Computed properties of CoTa2O6 (C2/m)

The starting structure is that of MnV2O6 (C2/m), with Mn replaced by Co and V replaced by Ta.

VASP relaxed the cell in PBEsol, with PBE PAW potentials (O, Co, Ta_pv), a 520 eV cutoff, Gaussian smearing of 0.02 eV. A copy was also relaxed with the machine-learned potential CHGNet 0.3.0.

Computing times, on virtual CPUs of a shared server
Method | k-points | One run
PBEsol (VASP) | 8×8×5 | 3.2 min on 6 CPUs
CHGNet 0.3.0 | n/a | under 1 s on 1 CPU
One run is the wall time to compute the 9-atom cell from scratch, at fixed geometry with those k-points, plus any analysis of its bands, orbitals and charges, which differs between methods.

A machine-learned potential finds that this structure, once disturbed, distorts and gains at least 10 meV per atom. The spins were started parallel, and another order may lie lower.

The crystal is monoclinic (C2/m). Its primitive cell in fractional coordinates:
a, b, c = 5.246, 5.246, 6.503 Å; α, β, γ = 113.55°, 113.55°, 41.93°
O 0.6483 0.6483 0.5845
O 0.3517 0.3517 0.4155
O 0.9873 0.9873 0.7903
O 0.0127 0.0127 0.2097
O 0.6963 0.6963 0.0665
O 0.3037 0.3037 0.9335
Co 0 0 0.5
Ta 0.8173 0.8173 0.8535
Ta 0.1827 0.1827 0.1465

Ta has 6 O at 1.82 to 2.29 Å; Co has 6 O at 1.94 to 2.29 Å.

Property | PBEsol | CHGNet 0.3.0
Band gap (eV) | 0.18 | n/a
Formation energy (eV/atom) | −2.317 | n/a
Spin moment per atom (μB) | 0.33 | n/a
Volume per atom (Å³) | 12.01 | 12.64

The PBEsol gap is so narrow that the bands may be crossed or inverted. In Quantum ESPRESSO, PBEsol gives a band gap of 0.05 eV.

A sample of this composition has been made, with a cell that fits P42/mnm (Ma et al., 2021).

At 0 K, CHGNet 0.3.0 finds it unstable against strain.